Relaxed structures: Si5C3

Biaxial strain was applied to Si5C3 in the (001) plane. Positive strain is tensile. The atoms and the rest of the lattice relaxed, so that the only stress is the imposed one.

Si5C3 (Cm), relaxed in r2SCAN (VASP):
{"group": "Cm", "cell": {"a": 10.725, "b": 3.222, "c": 5.938, "beta": 98.99}, "sites": [["C", "2a", 0.1077, 0, 0.342], ["C", "2a", 0.1857, 0, 0.1212], ["C", "2a", 0.4555, 0.5, 0.295], ["Si", "2a", 0.1462, 0.5, 0.9297], ["Si", "2a", 0.1688, 0.5, 0.5193], ["Si", "2a", 0.3695, 0, 0.1621], ["Si", "2a", 0.3829, 0.5, 0.5618], ["Si", "2a", 0.4337, 0, 0.8189]]}

Si5C3 (Cm), -0.8% biaxial strain in the (001) plane, relaxed in r2SCAN (VASP):
{"group": "Cm", "cell": {"a": 10.639, "b": 3.197, "c": 5.967, "beta": 98.73}, "sites": [["C", "2a", 0.1077, 0, 0.3411], ["C", "2a", 0.1857, 0, 0.1219], ["C", "2a", 0.4554, 0.5, 0.295], ["Si", "2a", 0.1472, 0.5, 0.9297], ["Si", "2a", 0.1681, 0.5, 0.5191], ["Si", "2a", 0.3694, 0, 0.1623], ["Si", "2a", 0.3829, 0.5, 0.5609], ["Si", "2a", 0.4336, 0, 0.82]]}

Si5C3 (Cm), -0.8% biaxial strain in the (001) plane, relaxed in PBEsol (VASP):
{"group": "Cm", "cell": {"a": 10.566, "b": 3.159, "c": 6.003, "beta": 98.31}, "sites": [["C", "2a", 0.1072, 0, 0.3371], ["C", "2a", 0.1847, 0, 0.1261], ["C", "2a", 0.457, 0.5, 0.2934], ["Si", "2a", 0.1502, 0.5, 0.9306], ["Si", "2a", 0.1661, 0.5, 0.5185], ["Si", "2a", 0.3685, 0, 0.1649], ["Si", "2a", 0.3827, 0.5, 0.5569], ["Si", "2a", 0.4335, 0, 0.8225]]}

Si5C3 (Cm), -1.6% biaxial strain in the (001) plane, relaxed in r2SCAN (VASP):
{"group": "Cm", "cell": {"a": 10.553, "b": 3.171, "c": 5.995, "beta": 98.48}, "sites": [["C", "2a", 0.1077, 0, 0.3403], ["C", "2a", 0.1856, 0, 0.1226], ["C", "2a", 0.4552, 0.5, 0.2949], ["Si", "2a", 0.1481, 0.5, 0.9298], ["Si", "2a", 0.1675, 0.5, 0.5189], ["Si", "2a", 0.3694, 0, 0.1624], ["Si", "2a", 0.383, 0.5, 0.5602], ["Si", "2a", 0.4334, 0, 0.8208]]}

Si5C3 (Cm), -1.6% biaxial strain in the (001) plane, relaxed in PBEsol (VASP):
{"group": "Cm", "cell": {"a": 10.481, "b": 3.133, "c": 6.036, "beta": 98.08}, "sites": [["C", "2a", 0.1073, 0, 0.3362], ["C", "2a", 0.1845, 0, 0.1265], ["C", "2a", 0.4569, 0.5, 0.2937], ["Si", "2a", 0.1513, 0.5, 0.9304], ["Si", "2a", 0.1654, 0.5, 0.5183], ["Si", "2a", 0.3684, 0, 0.1649], ["Si", "2a", 0.3829, 0.5, 0.5563], ["Si", "2a", 0.4333, 0, 0.8237]]}

Si5C3 (Cm), -2.4% biaxial strain in the (001) plane, relaxed in r2SCAN (VASP):
{"group": "Cm", "cell": {"a": 10.467, "b": 3.145, "c": 6.016, "beta": 98.23}, "sites": [["C", "2a", 0.1078, 0, 0.3399], ["C", "2a", 0.1855, 0, 0.1232], ["C", "2a", 0.4551, 0.5, 0.2948], ["Si", "2a", 0.1488, 0.5, 0.9302], ["Si", "2a", 0.167, 0.5, 0.519], ["Si", "2a", 0.3695, 0, 0.1622], ["Si", "2a", 0.3832, 0.5, 0.5598], ["Si", "2a", 0.4332, 0, 0.8209]]}

Si5C3 (Cm), -2.4% biaxial strain in the (001) plane, relaxed in PBEsol (VASP):
{"group": "Cm", "cell": {"a": 10.395, "b": 3.108, "c": 6.077, "beta": 97.84}, "sites": [["C", "2a", 0.1075, 0, 0.3349], ["C", "2a", 0.1843, 0, 0.1269], ["C", "2a", 0.4567, 0.5, 0.2941], ["Si", "2a", 0.1527, 0.5, 0.9301], ["Si", "2a", 0.1645, 0.5, 0.5179], ["Si", "2a", 0.3682, 0, 0.165], ["Si", "2a", 0.383, 0.5, 0.5557], ["Si", "2a", 0.4331, 0, 0.8254]]}

Si5C3 (Cm), -2.4% biaxial strain in the (001) plane, other dimensions held, relaxed in r2SCAN (VASP):
{"group": "Cm", "cell": {"a": 10.467, "b": 3.145, "c": 5.935, "beta": 98.79}, "sites": [["C", "2a", 0.1079, 0, 0.3409], ["C", "2a", 0.1855, 0, 0.1231], ["C", "2a", 0.4554, 0.5, 0.2936], ["Si", "2a", 0.1487, 0.5, 0.9296], ["Si", "2a", 0.1673, 0.5, 0.5207], ["Si", "2a", 0.3691, 0, 0.1624], ["Si", "2a", 0.383, 0.5, 0.5589], ["Si", "2a", 0.4332, 0, 0.8208]]}

Si5C3 (Cm), -2.4% biaxial strain in the (001) plane, other dimensions held, relaxed in PBEsol (VASP):
{"group": "Cm", "cell": {"a": 10.395, "b": 3.108, "c": 5.971, "beta": 98.35}, "sites": [["C", "2a", 0.1075, 0, 0.3369], ["C", "2a", 0.1845, 0, 0.1267], ["C", "2a", 0.457, 0.5, 0.2924], ["Si", "2a", 0.152, 0.5, 0.9298], ["Si", "2a", 0.1651, 0.5, 0.5205], ["Si", "2a", 0.368, 0, 0.1648], ["Si", "2a", 0.3827, 0.5, 0.5551], ["Si", "2a", 0.4333, 0, 0.8238]]}
